In4AlBi4Sb (P1)

In4AlBi4Sb was built from In4GaSb5 (I-4; itself made from InSb by substitution) by replacing Ga by Al, then replacing 80% of the Sb by Bi in an ordered pattern.

How was it computed?
The geometry is from r2SCAN (our DFT code, 500 eV cutoff). Values from PBEsol (our DFT code) follow a separate relaxation.

Computing times, on virtual CPUs of a shared Intel Xeon server
Method | k-points | One run
r2SCAN (our DFT code) | 6×6×6 | 3.8 min on 8 CPUs
r2SCAN (VASP) | 6×6×6 | not given
PBEsol (our DFT code) | 6×6×6 | 3 min on 6 CPUs
r2SCAN+D3(BJ)-ATM (our DFT code) | 6×6×6 | 8.3 min on 2 CPUs
HSE06 (our DFT code) | 6×6×6 | 5.8 min on 16 CPUs
One run is the wall time to compute the 10-atom cell from scratch, at fixed geometry with those k-points, plus any analysis of its bands, orbitals and charges, which differs between methods.

The density of states is a broadened average over interpolated bands, and can be 20% or more from the value at the Fermi level itself.

What does the calculation predict?
Property | r2SCAN | PBEsol
Formation energy (eV/atom) | −0.101 | 0.036
Volume per atom (Å³) | 36.49 | 35.95
Density of states within 0.4 eV of E_F (states/eV per atom) | 0.06 | 0.09

It has no band gap in r2SCAN, and the states at the Fermi level are mainly Bi p.

Where are the atoms?
Triclinic, P1 (No. 1), with a = 6.637 Å, b = 8.118 Å, c = 8.126 Å, α = 80.4°, β = 65.9°, γ = 65.9°
Al (0.248, 0.494, 0.498)
In (0.858, 0.105, 0.692), (0.050, 0.303, 0.108), (0.454, 0.697, 0.896), (0.641, 0.902, 0.306)
Bi (0.392, 0.401, 0.787), (0.582, 0.596, 0.213), (0.821, 0.790, 0.596), (0.998, 0.001, 0.002)
Sb (0.206, 0.211, 0.402)